Relaxed structures: NbReSi4

In NbReSi4, a fraction x of the Nb atoms was replaced by Ta. Every composition used one cell of 12 atoms with 2 of these sites, and the atoms and the lattice relaxed.

NbReSi4 (P-1), relaxed in PBE (VASP):
{"group": "P-1", "cell": {"a": 3.229, "b": 4.574, "c": 6.495, "alpha": 100.04, "beta": 104.39, "gamma": 110.65}, "sites": [["Nb", "1a", 0, 0, 0], ["Re", "1h", 0.5, 0.5, 0.5], ["Si", "2i", 0.1637, 0.4974, 0.8301], ["Si", "2i", 0.3326, 0.9983, 0.6667]]}

TaReSi4 (P-1), relaxed in PBE (VASP):
{"group": "P-1", "cell": {"a": 3.227, "b": 4.576, "c": 6.498, "alpha": 99.97, "beta": 104.37, "gamma": 110.64}, "sites": [["Re", "1h", 0.5, 0.5, 0.5], ["Si", "2i", 0.1632, 0.4965, 0.8301], ["Si", "2i", 0.332, 0.998, 0.6657], ["Ta", "1a", 0, 0, 0]]}
